Relaxed structures: KSbP2O8

In KSbP2O8, every P atom was replaced by N or V. Each began in the structure of KSbP2O8, and the atoms and the lattice relaxed within its symmetry.

KSbP2O8 (R-3), relaxed in PBE (VASP):
{"group": "R-3", "cell": {"a": 4.855, "c": 26.168}, "sites": [["K", "3b", 0, 0, 0.5], ["O", "6c", 0, 0, 0.2087], ["O", "18f", 0.0172, 0.381, 0.3788], ["P", "6c", 0, 0, 0.2657], ["Sb", "3a", 0, 0, 0]]}

KSbV2O8 (R-3), held on the lattice of KSbP2O8, relaxed in PBE (VASP):
{"group": "R-3", "cell": {"a": 4.855, "c": 26.168}, "sites": [["K", "3b", 0, 0, 0.5], ["O", "6c", 0, 0, 0.2004], ["O", "18f", 0.0018, 0.6794, 0.9529], ["Sb", "3a", 0, 0, 0], ["V", "6c", 0, 0, 0.2632]]}
